Relaxed structures: CoCl2

In a sheet of CoCl2, every Co atom was replaced by Mn, Fe or Ni. Each began in the structure of CoCl2, and the atoms and the in-plane lattice relaxed within its symmetry.

A sheet of MnCl2, spin-polarized, not the ground state, relaxed in PBEsol (Quantum ESPRESSO):
3
Lattice="3.6305 0 0 -1.8153 3.1441 0 0 0 15.7834" pbc="T T F"
Cl 0 2.096 6.512
Mn 0 0 7.892
Cl 1.815 1.048 9.271

A sheet of FeCl2, spin-polarized, relaxed in PBEsol (Quantum ESPRESSO):
3
Lattice="3.4206 0 0 -1.7103 2.9623 0 0 0 15.7287" pbc="T T F"
Cl 0 1.975 6.462
Fe 0 0 7.864
Cl 1.71 0.987 9.267

A sheet of MnCl2, held on the lattice of CoCl2, spin-polarized, relaxed in PBEsol (Quantum ESPRESSO):
3
Lattice="3.4018 0 0 -1.7009 2.946 0 0 0 15.6813" pbc="T T F"
Cl 0 1.964 6.352
Mn 0 0 7.841
Cl 1.701 0.982 9.33
